Relaxed structures: AuCu3

In AuCu3, one Au atom in 8 was replaced by Co, Sb or Pb. All runs used one cell of 32 atoms, in which the atoms and the lattice relaxed.

Co substituting for Au in AuCu3 (Pm-3m), 1 in 8, spin-polarized, relaxed in r2SCAN:
{"group": "Pm-3m", "cell": {"a": 7.434}, "sites": [["Au", "1b", 0.5, 0.5, 0.5], ["Au", "3c", 0, 0.5, 0.5], ["Au", "3d", 0, 0, 0.5], ["Co", "1a", 0, 0, 0], ["Cu", "12i", 0, 0.2444, 0.2444], ["Cu", "12j", 0.2495, 0.2495, 0.5]]}

Co substituting for Au in AuCu3 (Pm-3m), 1 in 8, spin-polarized, relaxed in PBEsol:
{"group": "Pm-3m", "cell": {"a": 7.385}, "sites": [["Au", "1b", 0.5, 0.5, 0.5], ["Au", "3c", 0, 0.5, 0.5], ["Au", "3d", 0, 0, 0.5], ["Co", "1a", 0, 0, 0], ["Cu", "12i", 0, 0.2436, 0.2436], ["Cu", "12j", 0.2493, 0.2493, 0.5]]}

Sb substituting for Au in AuCu3 (Pm-3m), 1 in 8, relaxed in r2SCAN:
{"group": "Pm-3m", "cell": {"a": 7.501}, "sites": [["Au", "1b", 0.5, 0.5, 0.5], ["Au", "3c", 0, 0.5, 0.5], ["Au", "3d", 0, 0, 0.5], ["Cu", "12i", 0, 0.253, 0.253], ["Cu", "12j", 0.2507, 0.2507, 0.5], ["Sb", "1a", 0, 0, 0]]}

Sb substituting for Au in AuCu3 (Pm-3m), 1 in 8, relaxed in PBEsol:
{"group": "Pm-3m", "cell": {"a": 7.459}, "sites": [["Au", "1b", 0.5, 0.5, 0.5], ["Au", "3c", 0, 0.5, 0.5], ["Au", "3d", 0, 0, 0.5], ["Cu", "12i", 0, 0.2529, 0.2529], ["Cu", "12j", 0.2507, 0.2507, 0.5], ["Sb", "1a", 0, 0, 0]]}

Pb substituting for Au in AuCu3 (Pm-3m), 1 in 8, relaxed in r2SCAN:
{"group": "Pm-3m", "cell": {"a": 7.516}, "sites": [["Au", "1b", 0.5, 0.5, 0.5], ["Au", "3c", 0, 0.5, 0.5], ["Au", "3d", 0, 0, 0.5], ["Cu", "12i", 0, 0.2556, 0.2556], ["Cu", "12j", 0.2511, 0.2511, 0.5], ["Pb", "1a", 0, 0, 0]]}

Pb substituting for Au in AuCu3 (Pm-3m), 1 in 8, relaxed in PBEsol:
{"group": "Pm-3m", "cell": {"a": 7.473}, "sites": [["Au", "1b", 0.5, 0.5, 0.5], ["Au", "3c", 0, 0.5, 0.5], ["Au", "3d", 0, 0, 0.5], ["Cu", "12i", 0, 0.2554, 0.2554], ["Cu", "12j", 0.2511, 0.2511, 0.5], ["Pb", "1a", 0, 0, 0]]}
